Relaxed structures: ZnMoO4

In ZnMoO4, every Zn atom was replaced by Ca or Hg. Each began in the structure of ZnMoO4, and the atoms and the lattice relaxed within its symmetry.

ZnMoO4 (P2/c), relaxed in WC (SIESTA):
{"group": "P2/c", "cell": {"a": 4.665, "b": 5.718, "c": 4.88, "beta": 90.16}, "sites": [["Mo", "2f", 0.5, 0.3127, 0.25], ["O", "4g", 0.2426, 0.1202, 0.0963], ["O", "4g", 0.2822, 0.3968, 0.5627], ["Zn", "2e", 0, 0.1853, 0.75]]}

CaMoO4 (P4/nbm), relaxed in HSE06 (VASP):
{"group": "P4/nbm", "origin": 2, "cell": {"a": 5.62, "c": 4.94}, "sites": [["Ca", "2a", 0.25, 0.25, 0], ["Mo", "2d", 0.25, 0.75, 0.5], ["O", "8m", 0.0788, 0.5788, 0.2707]]}

CaMoO4 (P4/nbm), relaxed in PBEsol (VASP):
{"group": "P4/nbm", "origin": 2, "cell": {"a": 5.532, "c": 4.943}, "sites": [["Ca", "2a", 0.25, 0.25, 0], ["Mo", "2d", 0.25, 0.75, 0.5], ["O", "8m", 0.0747, 0.5747, 0.2684]]}

HgMoO4 (P2/c), unstable to distortion according to a learned potential, relaxed in HSE06 (VASP):
{"group": "P2/c", "cell": {"a": 5.208, "b": 5.989, "c": 5.063, "beta": 90.87}, "sites": [["Hg", "2e", 0, 0.2233, 0.75], ["Mo", "2f", 0.5, 0.3146, 0.25], ["O", "4g", 0.27, 0.1344, 0.1147], ["O", "4g", 0.3053, 0.4062, 0.5428]]}

HgMoO4 (P2/c), unstable to distortion according to a learned potential, relaxed in WC (SIESTA):
{"group": "P2/c", "cell": {"a": 5.147, "b": 5.875, "c": 5.074, "beta": 91.36}, "sites": [["Hg", "2e", 0, 0.2115, 0.75], ["Mo", "2f", 0.5, 0.3154, 0.25], ["O", "4g", 0.2613, 0.1242, 0.1185], ["O", "4g", 0.3016, 0.4098, 0.5443]]}
